Relaxed structures: Bi2O3

Biaxial strain was applied to Bi2O3 in the (111) plane. Positive strain is tensile. The atoms and the rest of the lattice relaxed, so that the only stress is the imposed one.

Bi2O3 (Fd-3m), -0.5% biaxial strain in the (111) plane, relaxed in r2SCAN+D3(BJ) (VASP):
{"group": "R-3m", "cell": {"a": 7.869, "c": 19.436}, "sites": [["Bi", "6c", 0, 0, 0.247], ["Bi", "18h", 0.0066, 0.5033, 0.7511], ["O", "18h", 0.0659, 0.533, 0.6083], ["O", "18h", 0.0662, 0.5331, 0.858]]}

Bi2O3 (Fd-3m), -0.5% biaxial strain in the (111) plane, relaxed in rev-vdW-DF2 (VASP):
{"group": "R-3m", "cell": {"a": 7.915, "c": 19.557}, "sites": [["Bi", "6c", 0, 0, 0.2472], ["Bi", "18h", 0.006, 0.503, 0.7511], ["O", "18h", 0.0626, 0.5313, 0.6091], ["O", "18h", 0.063, 0.5315, 0.8588]]}

Bi2O3 (Fd-3m), +0.5% biaxial strain in the (111) plane, relaxed in r2SCAN+D3(BJ) (VASP):
{"group": "R-3m", "cell": {"a": 7.948, "c": 19.308}, "sites": [["Bi", "6c", 0, 0, 0.247], ["Bi", "18h", 0.0094, 0.5047, 0.7509], ["O", "18h", 0.0678, 0.5339, 0.8585], ["O", "18h", 0.068, 0.534, 0.6082]]}

Bi2O3 (Fd-3m), +0.5% biaxial strain in the (111) plane, relaxed in rev-vdW-DF2 (VASP):
{"group": "R-3m", "cell": {"a": 7.994, "c": 19.422}, "sites": [["Bi", "6c", 0, 0, 0.2472], ["Bi", "18h", 0.0088, 0.5044, 0.7508], ["O", "18h", 0.0645, 0.5322, 0.8593], ["O", "18h", 0.0648, 0.5324, 0.609]]}

Bi2O3 (Fd-3m), +1% biaxial strain in the (111) plane, relaxed in r2SCAN+D3(BJ) (VASP):
{"group": "R-3m", "cell": {"a": 7.988, "c": 19.248}, "sites": [["Bi", "6c", 0, 0, 0.2471], ["Bi", "18h", 0.0108, 0.5054, 0.7508], ["O", "18h", 0.0686, 0.5343, 0.8588], ["O", "18h", 0.0691, 0.5346, 0.6081]]}

Bi2O3 (Fd-3m), +1% biaxial strain in the (111) plane, relaxed in rev-vdW-DF2 (VASP):
{"group": "R-3m", "cell": {"a": 8.034, "c": 19.357}, "sites": [["Bi", "6c", 0, 0, 0.2472], ["Bi", "18h", 0.0102, 0.5051, 0.7507], ["O", "18h", 0.0653, 0.5327, 0.8596], ["O", "18h", 0.0659, 0.5329, 0.6089]]}

Bi2O3 (Fd-3m), +1% biaxial strain in the (111) plane, other dimensions held, relaxed in r2SCAN+D3(BJ) (VASP):
{"group": "R-3m", "cell": {"a": 7.988, "c": 19.372}, "sites": [["Bi", "6c", 0, 0, 0.2465], ["Bi", "18h", 0.0113, 0.5056, 0.751], ["O", "18h", 0.0689, 0.5345, 0.8583], ["O", "18h", 0.0692, 0.5346, 0.608]]}

Bi2O3 (Fd-3m), +1% biaxial strain in the (111) plane, other dimensions held, relaxed in rev-vdW-DF2 (VASP):
{"group": "R-3m", "cell": {"a": 8.034, "c": 19.485}, "sites": [["Bi", "6c", 0, 0, 0.2467], ["Bi", "18h", 0.0107, 0.5053, 0.751], ["O", "18h", 0.0656, 0.5328, 0.8592], ["O", "18h", 0.0659, 0.533, 0.6088]]}
